Relaxed structures: HfZrN2

In HfZrN2, every Hf atom was replaced by Si, Ti or Nb. Each began in the structure of HfZrN2, and the atoms and the lattice relaxed within its symmetry.

HfZrN2 (P4/mmm), relaxed in rev-vdW-DF2 (CP2K):
{"group": "P4/mmm", "cell": {"a": 3.211, "c": 4.545}, "sites": [["Hf", "1d", 0.5, 0.5, 0.5], ["N", "1b", 0, 0, 0.5], ["N", "1c", 0.5, 0.5, 0], ["Zr", "1a", 0, 0, 0]]}

SiZrN2 (P4/mmm), unstable to distortion according to a learned potential, relaxed in r2SCAN (our DFT code):
{"group": "P4/mmm", "cell": {"a": 3.172, "c": 4.53}, "sites": [["N", "1b", 0, 0, 0.5], ["N", "1c", 0.5, 0.5, 0], ["Si", "1d", 0.5, 0.5, 0.5], ["Zr", "1a", 0, 0, 0]]}

SiZrN2 (P4/mmm), unstable to distortion according to a learned potential, relaxed in rev-vdW-DF2 (CP2K):
{"group": "P4/mmm", "cell": {"a": 3.175, "c": 4.538}, "sites": [["N", "1b", 0, 0, 0.5], ["N", "1c", 0.5, 0.5, 0], ["Si", "1d", 0.5, 0.5, 0.5], ["Zr", "1a", 0, 0, 0]]}

TiZrN2 (P4/mmm), relaxed in rev-vdW-DF2 (CP2K):
{"group": "P4/mmm", "cell": {"a": 3.136, "c": 4.43}, "sites": [["N", "1b", 0, 0, 0.5], ["N", "1c", 0.5, 0.5, 0], ["Ti", "1d", 0.5, 0.5, 0.5], ["Zr", "1a", 0, 0, 0]]}

NbZrN2 (P4/mmm), unstable to distortion according to a learned potential, relaxed in PBEsol (our DFT code):
{"group": "P4/mmm", "cell": {"a": 3.156, "c": 4.47}, "sites": [["N", "1b", 0, 0, 0.5], ["N", "1c", 0.5, 0.5, 0], ["Nb", "1d", 0.5, 0.5, 0.5], ["Zr", "1a", 0, 0, 0]]}

NbZrN2 (P4/mmm), unstable to distortion according to a learned potential, relaxed in rev-vdW-DF2 (CP2K):
{"group": "P4/mmm", "cell": {"a": 3.176, "c": 4.498}, "sites": [["N", "1b", 0, 0, 0.5], ["N", "1c", 0.5, 0.5, 0], ["Nb", "1d", 0.5, 0.5, 0.5], ["Zr", "1a", 0, 0, 0]]}

NbZrN2 (P4/mmm), held on the lattice of HfZrN2, relaxed in PBEsol (our DFT code):
{"group": "P4/mmm", "cell": {"a": 3.2, "c": 4.531}, "sites": [["N", "1b", 0, 0, 0.5], ["N", "1c", 0.5, 0.5, 0], ["Nb", "1d", 0.5, 0.5, 0.5], ["Zr", "1a", 0, 0, 0]]}

NbZrN2 (P4/mmm), held on the lattice of HfZrN2, relaxed in r2SCAN (our DFT code):
{"group": "P4/mmm", "cell": {"a": 3.221, "c": 4.559}, "sites": [["N", "1b", 0, 0, 0.5], ["N", "1c", 0.5, 0.5, 0], ["Nb", "1d", 0.5, 0.5, 0.5], ["Zr", "1a", 0, 0, 0]]}

NbZrN2 (P4/mmm), held on the lattice of HfZrN2, relaxed in rev-vdW-DF2 (CP2K):
{"group": "P4/mmm", "cell": {"a": 3.211, "c": 4.544}, "sites": [["N", "1b", 0, 0, 0.5], ["N", "1c", 0.5, 0.5, 0], ["Nb", "1d", 0.5, 0.5, 0.5], ["Zr", "1a", 0, 0, 0]]}
